Relaxed structures: PbSnO3

The crystal structure of PbSnO3 at 6 GPa was changed from Fd-3m to C2/m, R-3, Pnma or R-3c. The composition was held, and the atoms and the lattice relaxed at 6 GPa within each structure's symmetry.

PbSnO3 (C2/m), at 6 GPa, relaxed in r2SCAN:
{"group": "C2/m", "cell": {"a": 14.023, "b": 3.211, "c": 7.386, "beta": 120.73}, "sites": [["O", "4i", 0.0592, 0, 0.7316], ["O", "4i", 0.1672, 0.5, 0.5236], ["O", "4i", 0.2212, 0.5, 0.1121], ["Pb", "4i", 0.1121, 0, 0.2785], ["Sn", "4i", 0.1599, 0.5, 0.7894]]}

PbSnO3 (C2/m), at 6 GPa, relaxed in PBEsol:
{"group": "C2/m", "cell": {"a": 13.974, "b": 3.215, "c": 7.33, "beta": 120.79}, "sites": [["O", "4i", 0.0571, 0, 0.7312], ["O", "4i", 0.169, 0.5, 0.5231], ["O", "4i", 0.2211, 0.5, 0.1141], ["Pb", "4i", 0.1146, 0, 0.2745], ["Sn", "4i", 0.1579, 0.5, 0.7876]]}

PbSnO3 (R-3), at 6 GPa, relaxed in r2SCAN:
{"group": "R-3", "cell": {"a": 5.426, "c": 17.678}, "sites": [["O", "18f", 0.0041, 0.6326, 0.9362], ["Pb", "6c", 0, 0, 0.1257], ["Sn", "6c", 0, 0, 0.3359]]}

PbSnO3 (R-3), at 6 GPa, relaxed in PBEsol:
{"group": "R-3", "cell": {"a": 5.473, "c": 17.033}, "sites": [["O", "18f", 0.0073, 0.6273, 0.9327], ["Pb", "6c", 0, 0, 0.1291], ["Sn", "6c", 0, 0, 0.3378]]}

PbSnO3 (Pnma), at 6 GPa, relaxed in r2SCAN:
{"group": "Pnma", "cell": {"a": 5.686, "b": 8.021, "c": 5.724}, "sites": [["O", "4c", 0.0033, 0.75, 0.0656], ["O", "8d", 0.2271, 0.5367, 0.7269], ["Pb", "4c", 0.0109, 0.25, 0.4921], ["Sn", "4a", 0, 0, 0]]}

PbSnO3 (Pnma), at 6 GPa, relaxed in PBEsol:
{"group": "Pnma", "cell": {"a": 5.68, "b": 8.043, "c": 5.697}, "sites": [["O", "4c", 0.0077, 0.75, 0.0684], ["O", "8d", 0.2171, 0.5358, 0.7166], ["Pb", "4c", 0.0206, 0.25, 0.4947], ["Sn", "4a", 0, 0, 0]]}

PbSnO3 (R-3c), at 6 GPa, relaxed in r2SCAN:
{"group": "R-3c", "cell": {"a": 5.718, "c": 13.83}, "sites": [["O", "18e", 0, 0.4414, 0.25], ["Pb", "6a", 0, 0, 0.25], ["Sn", "6b", 0, 0, 0]]}

PbSnO3 (R-3c), at 6 GPa, relaxed in PBEsol:
{"group": "R-3c", "cell": {"a": 5.722, "c": 13.767}, "sites": [["O", "18e", 0, 0.4366, 0.25], ["Pb", "6a", 0, 0, 0.25], ["Sn", "6b", 0, 0, 0]]}
